Relaxed structures: InGa5As4Sb2

In InGa5As4Sb2, one Ga atom in 10 (site 3 of 5) was replaced by Si, Zn or Ge. All runs used one cell of 24 atoms, in which the atoms and the lattice relaxed.

InGa5As4Sb2 (Pmm2), relaxed in r2SCAN (our DFT code):
{"group": "Pmm2", "cell": {"a": 4.169, "b": 4.17, "c": 17.702}, "sites": [["As", "1b", 0, 0.5, 0.0934], ["As", "1b", 0, 0.5, 0.4018], ["As", "1c", 0.5, 0, 0.2479], ["As", "1c", 0.5, 0, 0.582], ["Ga", "1a", 0, 0, 0.0159], ["Ga", "1a", 0, 0, 0.3253], ["Ga", "1a", 0, 0, 0.6589], ["Ga", "1d", 0.5, 0.5, 0.1708], ["Ga", "1d", 0.5, 0.5, 0.8374], ["In", "1d", 0.5, 0.5, 0.4918], ["Sb", "1b", 0, 0.5, 0.7483], ["Sb", "1c", 0.5, 0, 0.9265]]}

InGa5As4Sb2 (Pmm2), relaxed in PBEsol (our DFT code):
{"group": "Pmm2", "cell": {"a": 4.16, "b": 4.162, "c": 17.656}, "sites": [["As", "1b", 0, 0.5, 0.4181], ["As", "1b", 0, 0.5, 0.752], ["As", "1c", 0.5, 0, 0.598], ["As", "1c", 0.5, 0, 0.9066], ["Ga", "1a", 0, 0, 0.3414], ["Ga", "1a", 0, 0, 0.6747], ["Ga", "1a", 0, 0, 0.984], ["Ga", "1d", 0.5, 0.5, 0.1626], ["Ga", "1d", 0.5, 0.5, 0.8292], ["In", "1d", 0.5, 0.5, 0.5083], ["Sb", "1b", 0, 0.5, 0.0734], ["Sb", "1c", 0.5, 0, 0.2517]]}

InGa5As4Sb2 (Pmm2), relaxed in SOGGA11 (VASP):
{"group": "Pmm2", "cell": {"a": 4.182, "b": 4.184, "c": 17.698}, "sites": [["As", "1b", 0, 0.5, 0.0946], ["As", "1b", 0, 0.5, 0.3993], ["As", "1c", 0.5, 0, 0.2471], ["As", "1c", 0.5, 0, 0.5822], ["Ga", "1a", 0, 0, 0.0182], ["Ga", "1a", 0, 0, 0.3235], ["Ga", "1a", 0, 0, 0.6583], ["Ga", "1d", 0.5, 0.5, 0.1711], ["Ga", "1d", 0.5, 0.5, 0.8385], ["In", "1d", 0.5, 0.5, 0.4906], ["Sb", "1b", 0, 0.5, 0.7486], ["Sb", "1c", 0.5, 0, 0.9281]]}

InGa5As4Sb2 (Pmm2), relaxed in HSE06 (our DFT code):
{"group": "Pmm2", "cell": {"a": 4.176, "b": 4.177, "c": 17.734}, "sites": [["As", "1b", 0, 0.5, 0.0932], ["As", "1b", 0, 0.5, 0.4024], ["As", "1c", 0.5, 0, 0.2481], ["As", "1c", 0.5, 0, 0.5817], ["Ga", "1a", 0, 0, 0.0156], ["Ga", "1a", 0, 0, 0.3256], ["Ga", "1a", 0, 0, 0.6588], ["Ga", "1d", 0.5, 0.5, 0.1708], ["Ga", "1d", 0.5, 0.5, 0.8372], ["In", "1d", 0.5, 0.5, 0.492], ["Sb", "1b", 0, 0.5, 0.7482], ["Sb", "1c", 0.5, 0, 0.9263]]}

Si substituting for Ga (site 3 of 5) in InGa5As4Sb2 (Pmm2), 1 in 10, relaxed in r2SCAN (our DFT code):
24
Lattice="-4.1708 4.2007 0 -4.1708 -4.2007 0 4.1708 0 17.6484" pbc="T T T"
Sb -4.171 -2.079 1.304
Sb -4.171 2.079 1.304
Ga -2.085 -2.1 2.878
Ga -2.085 2.1 2.878
Sb -6.281 0 4.473
Sb -2.061 0 4.473
Ga -4.171 0 6.063
Si 0 0 6.053
As -4.171 -2.15 7.333
As -4.171 2.15 7.333
In -2.085 -2.1 8.969
In -2.085 2.1 8.969
As -2.102 0 10.539
As 2.102 0 10.539
Ga -4.171 0 11.919
Ga 0 0 11.892
As 0 -2.094 13.264
As 0 2.094 13.264
Ga -2.085 -2.1 14.632
Ga -2.085 2.1 14.632
As -2.093 0 15.998
As 2.093 0 15.998
Ga 0 0 17.342
Ga -4.171 0 17.381

Si substituting for Ga (site 3 of 5) in InGa5As4Sb2 (Pmm2), 1 in 10, relaxed in PBEsol (our DFT code):
24
Lattice="-4.1607 4.1888 0 -4.1607 -4.1888 0 4.1607 0 17.5929" pbc="T T T"
Sb -4.161 -2.071 1.3
Sb -4.161 2.071 1.3
Ga -2.08 -2.094 2.869
Ga -2.08 2.094 2.869
Sb -6.266 0 4.459
Sb -2.056 0 4.459
Ga -4.161 0 6.044
Si 0 0 6.034
As -4.161 -2.142 7.313
As -4.161 2.142 7.313
In -2.08 -2.094 8.94
In -2.08 2.094 8.94
As -2.098 0 10.505
As 2.098 0 10.505
Ga 0 0 11.85
Ga -4.161 0 11.883
As 0 -2.086 13.221
As 0 2.086 13.221
Ga -2.08 -2.094 14.586
Ga -2.08 2.094 14.586
As -2.091 0 15.947
As 2.091 0 15.947
Ga -4.161 0 17.33
Ga 0 0 17.283

Si substituting for Ga (site 3 of 5) in InGa5As4Sb2 (Pmm2), 1 in 10, relaxed in SOGGA11 (VASP):
24
Lattice="-4.1653 4.2137 0 -4.1653 -4.2137 0 4.1653 0 17.5674" pbc="T T T"
Sb -4.165 -2.071 1.272
Sb -4.165 2.071 1.272
Ga -2.083 -2.107 2.861
Ga -2.083 2.107 2.861
Sb -6.257 0 4.455
Sb -2.073 0 4.455
Si 0 0 6.015
Ga -4.165 0 6.094
As -4.165 -2.183 7.292
As -4.165 2.183 7.292
In -2.083 -2.107 8.944
In -2.083 2.107 8.944
As -2.114 0 10.526
As 2.114 0 10.526
Ga 0 0 11.837
Ga -4.165 0 11.914
As 0 -2.086 13.207
As 0 2.086 13.207
Ga -2.083 -2.107 14.561
Ga -2.083 2.107 14.561
As -2.106 0 15.893
As 2.106 0 15.893
Ga 0 0 17.203
Ga -4.165 0 17.29

Si substituting for Ga (site 3 of 5) in InGa5As4Sb2 (Pmm2), 1 in 10, relaxed in HSE06 (our DFT code):
24
Lattice="-4.1599 4.227 0 -4.1599 -4.227 0 4.1599 0 17.645" pbc="T T T"
Sb -4.16 -2.093 1.307
Sb -4.16 2.093 1.307
Ga -2.08 -2.114 2.893
Ga -2.08 2.114 2.893
Sb -6.27 0 4.474
Sb -2.05 0 4.474
Ga -4.16 0 6.075
Si 0 0 6.068
As -4.16 -2.156 7.326
As -4.16 2.156 7.326
In -2.08 -2.114 8.958
In -2.08 2.114 8.958
As -2.093 0 10.517
As 2.093 0 10.517
Ga -4.16 0 11.905
Ga 0 0 11.884
As 0 -2.109 13.251
As 0 2.109 13.251
Ga -2.08 -2.114 14.633
Ga -2.08 2.114 14.633
As -2.087 0 15.993
As 2.087 0 15.993
Ga -4.16 0 17.391
Ga 0 0 17.354

Zn substituting for Ga (site 3 of 5) in InGa5As4Sb2 (Pmm2), 1 in 10, relaxed in r2SCAN (our DFT code):
24
Lattice="-4.1234 4.1487 0 -4.1234 -4.1487 0 4.1234 0 17.9056" pbc="T T T"
Sb -4.123 -2.079 1.311
Sb -4.123 2.079 1.311
Ga -2.062 -2.074 2.917
Ga -2.062 2.074 2.917
Sb -6.218 0 4.515
Sb -2.029 0 4.515
Ga -4.123 0 6.166
Zn 0 0 6.192
As -4.123 -2.075 7.482
As -4.123 2.075 7.482
In -2.062 -2.074 9.095
In -2.062 2.074 9.095
As -2.052 0 10.711
As 2.052 0 10.711
Ga -4.123 0 12.063
Ga 0 0 12.08
As 0 -2.078 13.458
As 0 2.078 13.458
Ga -2.062 -2.074 14.83
Ga -2.062 2.074 14.83
As -2.059 0 16.22
As 2.059 0 16.22
Ga -4.123 0 17.594
Ga 0 0 17.603

Zn substituting for Ga (site 3 of 5) in InGa5As4Sb2 (Pmm2), 1 in 10, relaxed in PBEsol (our DFT code):
24
Lattice="-4.1097 4.1344 0 -4.1097 -4.1344 0 4.1097 0 17.8662" pbc="T T T"
Sb -4.11 -2.071 1.312
Sb -4.11 2.071 1.312
Ga -2.055 -2.067 2.914
Ga -2.055 2.067 2.914
Sb -6.205 0 4.512
Sb -2.014 0 4.512
Ga -4.11 0 6.148
Zn 0 0 6.181
As -4.11 -2.073 7.461
As -4.11 2.073 7.461
In -2.055 -2.067 9.072
In -2.055 2.067 9.072
As -2.045 0 10.681
As 2.045 0 10.681
Ga -4.11 0 12.033
Ga 0 0 12.051
As 0 -2.071 13.426
As 0 2.071 13.426
Ga -2.055 -2.067 14.798
Ga -2.055 2.067 14.798
As -2.052 0 16.186
As 2.052 0 16.186
Ga -4.11 0 17.558
Ga 0 0 17.565

Zn substituting for Ga (site 3 of 5) in InGa5As4Sb2 (Pmm2), 1 in 10, relaxed in SOGGA11 (VASP):
24
Lattice="-4.1225 4.1576 0 -4.1225 -4.1576 0 4.1225 0 17.9994" pbc="T T T"
Sb -4.122 -2.085 1.292
Sb -4.122 2.085 1.292
Ga -2.061 -2.079 2.913
Ga -2.061 2.079 2.913
Sb -6.236 0 4.528
Sb -2.009 0 4.528
Ga -4.122 0 6.175
Zn 0 0 6.27
As -4.122 -2.054 7.518
As -4.122 2.054 7.518
In -2.061 -2.079 9.164
In -2.061 2.079 9.164
As -2.045 0 10.806
As 2.045 0 10.806
Ga -4.122 0 12.148
Ga 0 0 12.181
As 0 -2.087 13.54
As 0 2.087 13.54
Ga -2.061 -2.079 14.908
Ga -2.061 2.079 14.908
As -2.055 0 16.284
As 2.055 0 16.284
Ga -4.122 0 17.648
Ga 0 0 17.664

Ge substituting for Ga (site 3 of 5) in InGa5As4Sb2 (Pmm2), 1 in 10, relaxed in r2SCAN (our DFT code):
24
Lattice="-4.1607 4.2258 0 -4.1607 -4.2258 0 4.1607 0 17.7127" pbc="T T T"
Sb -4.161 -2.107 1.277
Sb -4.161 2.107 1.277
Ga -2.08 -2.113 2.862
Ga -2.08 2.113 2.862
Sb -6.237 0 4.434
Sb -2.084 0 4.434
Ga -4.161 0 6.063
Ge 0 0 6.104
As -4.161 -2.059 7.414
As -4.161 2.059 7.414
In -2.08 -2.113 9.035
In -2.08 2.113 9.035
As -2.072 0 10.6
As 2.072 0 10.6
Ga -4.161 0 11.958
Ga 0 0 11.975
As 0 -2.116 13.316
As 0 2.116 13.316
Ga -2.08 -2.113 14.687
Ga -2.08 2.113 14.687
As -2.08 0 16.041
As 2.08 0 16.041
Ga -4.161 0 17.419
Ga 0 0 17.413

Ge substituting for Ga (site 3 of 5) in InGa5As4Sb2 (Pmm2), 1 in 10, relaxed in PBEsol (our DFT code):
24
Lattice="-4.1544 4.2105 0 -4.1544 -4.2105 0 4.1544 0 17.6701" pbc="T T T"
Sb -4.154 -2.097 1.274
Sb -4.154 2.097 1.274
Ga -2.077 -2.105 2.853
Ga -2.077 2.105 2.853
Sb -6.224 0 4.426
Sb -2.085 0 4.426
Ga -4.154 0 6.05
Ge 0 0 6.079
As -4.154 -2.065 7.397
As -4.154 2.065 7.397
In -2.077 -2.105 9.015
In -2.077 2.105 9.015
As -2.073 0 10.575
As 2.073 0 10.575
Ga -4.154 0 11.933
Ga 0 0 11.943
As 0 -2.107 13.285
As 0 2.107 13.285
Ga -2.077 -2.105 14.653
Ga -2.077 2.105 14.653
As -2.079 0 16.004
As 2.079 0 16.004
Ga -4.154 0 17.377
Ga 0 0 17.366

Ge substituting for Ga (site 3 of 5) in InGa5As4Sb2 (Pmm2), 1 in 10, relaxed in SOGGA11 (VASP):
24
Lattice="-4.1669 4.2245 0 -4.1669 -4.2245 0 4.1669 0 17.6554" pbc="T T T"
Sb -4.167 -2.093 1.253
Sb -4.167 2.093 1.253
Ga -2.083 -2.112 2.843
Ga -2.083 2.112 2.843
Sb -6.233 0 4.427
Sb -2.101 0 4.427
Ga -4.167 0 6.084
Ge 0 0 6.063
As -4.167 -2.1 7.375
As -4.167 2.1 7.375
In -2.083 -2.112 9.021
In -2.083 2.112 9.021
As -2.088 0 10.604
As 2.088 0 10.604
Ga -4.167 0 11.96
Ga 0 0 11.954
As 0 -2.109 13.283
As 0 2.109 13.283
Ga -2.083 -2.112 14.638
Ga -2.083 2.112 14.638
As -2.093 0 15.965
As 2.093 0 15.965
Ga -4.167 0 17.341
Ga 0 0 17.302

Ge substituting for Ga (site 3 of 5) in InGa5As4Sb2 (Pmm2), 1 in 10, relaxed in HSE06 (our DFT code):
24
Lattice="-4.1657 4.233 0 -4.1657 -4.233 0 4.1657 0 17.7414" pbc="T T T"
Sb -4.166 -2.111 1.285
Sb -4.166 2.111 1.285
Ga -2.083 -2.117 2.873
Ga -2.083 2.117 2.873
Sb -6.245 0 4.447
Sb -2.086 0 4.447
Ga -4.166 0 6.077
Ge 0 0 6.112
As -4.166 -2.069 7.426
As -4.166 2.069 7.426
In -2.083 -2.117 9.043
In -2.083 2.117 9.043
As -2.075 0 10.605
As 2.075 0 10.605
Ga -4.166 0 11.97
Ga 0 0 11.986
As 0 -2.119 13.334
As 0 2.119 13.334
Ga -2.083 -2.117 14.711
Ga -2.083 2.117 14.711
As -2.083 0 16.071
As 2.083 0 16.071
Ga 0 0 17.449
Ga -4.166 0 17.455
